Relaxed structures: ZrPbPBr

Biaxial strain was applied to a sheet of ZrPbPBr in its plane. Positive strain is tensile. Only the atoms relaxed in the strained cells.

A sheet of ZrPbPBr, relaxed in PBEsol (GPAW):
8
Lattice="3.5625 0 0 0 6.0655 0 0 0 20.4324" pbc="T T F"
Br 0 1.693 6.488
Pb 0 4.631 8.303
Zr 1.781 2.076 8.547
P 0 0.698 9.866
P 1.781 3.731 10.567
Zr 0 5.109 11.885
Pb 1.781 1.599 12.129
Br 1.781 4.726 13.944

A sheet of ZrPbPBr, +0.8% biaxial strain in its plane, relaxed in PBEsol (GPAW):
8
Lattice="3.5905 0 0 0 6.1121 0 0 0 20.4324" pbc="T T F"
Br 0 1.718 6.508
Pb 0 4.655 8.318
Zr 1.795 2.093 8.56
P 0 0.702 9.859
P 1.795 3.758 10.574
Zr 0 5.149 11.872
Pb 1.795 1.599 12.114
Br 1.795 4.774 13.924

A sheet of ZrPbPBr, +1.6% biaxial strain in its plane, relaxed in PBEsol (GPAW):
8
Lattice="3.619 0 0 0 6.1606 0 0 0 20.4324" pbc="T T F"
Br 0 1.744 6.528
Pb 0 4.681 8.334
Zr 1.809 2.11 8.573
P 0 0.706 9.853
P 1.809 3.786 10.58
Zr 0 5.19 11.86
Pb 1.809 1.601 12.099
Br 1.809 4.824 13.904

A sheet of ZrPbPBr, +2.4% biaxial strain in its plane, relaxed in PBEsol (GPAW):
8
Lattice="3.6475 0 0 0 6.2091 0 0 0 20.4324" pbc="T T F"
Br 0 1.77 6.548
Pb 0 4.707 8.348
Zr 1.824 2.126 8.585
P 0 0.71 9.847
P 1.824 3.815 10.585
Zr 0 5.231 11.847
Pb 1.824 1.602 12.085
Br 1.824 4.875 13.885
